Relaxed structures: Sr2CaMoO6

Hydrostatic pressure was applied to Sr2CaMoO6. The atoms and the lattice relaxed at each pressure.

Sr2CaMoO6 (Fm-3m), unstable to distortion according to a learned potential, relaxed in PBE (VASP):
{"group": "Fm-3m", "cell": {"a": 8.325}, "sites": [["Ca", "4a", 0, 0, 0], ["Mo", "4b", 0, 0, 0.5], ["O", "24e", 0, 0, 0.2691], ["Sr", "8c", 0.25, 0.25, 0.25]]}

Sr2CaMoO6 (Fm-3m), at 1.5 GPa, relaxed in PBE (VASP):
{"group": "Fm-3m", "cell": {"a": 8.29}, "sites": [["Ca", "4a", 0, 0, 0], ["Mo", "4b", 0, 0, 0.5], ["O", "24e", 0, 0, 0.2686], ["Sr", "8c", 0.25, 0.25, 0.25]]}

Sr2CaMoO6 (Fm-3m), at 1.5 GPa, relaxed in PBEsol (SIESTA):
{"group": "Fm-3m", "cell": {"a": 8.188}, "sites": [["Ca", "4a", 0, 0, 0], ["Mo", "4b", 0, 0, 0.5], ["O", "24e", 0, 0, 0.2672], ["Sr", "8c", 0.25, 0.25, 0.25]]}

Sr2CaMoO6 (Fm-3m), at 3 GPa, relaxed in PBE (VASP):
{"group": "Fm-3m", "cell": {"a": 8.257}, "sites": [["Ca", "4a", 0, 0, 0], ["Mo", "4b", 0, 0, 0.5], ["O", "24e", 0, 0, 0.2682], ["Sr", "8c", 0.25, 0.25, 0.25]]}

Sr2CaMoO6 (Fm-3m), at 3 GPa, relaxed in PBEsol (SIESTA):
{"group": "Fm-3m", "cell": {"a": 8.159}, "sites": [["Ca", "4a", 0, 0, 0], ["Mo", "4b", 0, 0, 0.5], ["O", "24e", 0, 0, 0.2669], ["Sr", "8c", 0.25, 0.25, 0.25]]}

Sr2CaMoO6 (Fm-3m), at 4.5 GPa, relaxed in PBE (VASP):
{"group": "Fm-3m", "cell": {"a": 8.226}, "sites": [["Ca", "4a", 0, 0, 0], ["Mo", "4b", 0, 0, 0.5], ["O", "24e", 0, 0, 0.2679], ["Sr", "8c", 0.25, 0.25, 0.25]]}

Sr2CaMoO6 (Fm-3m), at 4.5 GPa, relaxed in r2SCAN (VASP):
{"group": "Fm-3m", "cell": {"a": 8.176}, "sites": [["Ca", "4a", 0, 0, 0], ["Mo", "4b", 0, 0, 0.5], ["O", "24e", 0, 0, 0.2679], ["Sr", "8c", 0.25, 0.25, 0.25]]}

Sr2CaMoO6 (Fm-3m), at 4.5 GPa, relaxed in PBEsol (SIESTA):
{"group": "Fm-3m", "cell": {"a": 8.13}, "sites": [["Ca", "4a", 0, 0, 0], ["Mo", "4b", 0, 0, 0.5], ["O", "24e", 0, 0, 0.2665], ["Sr", "8c", 0.25, 0.25, 0.25]]}
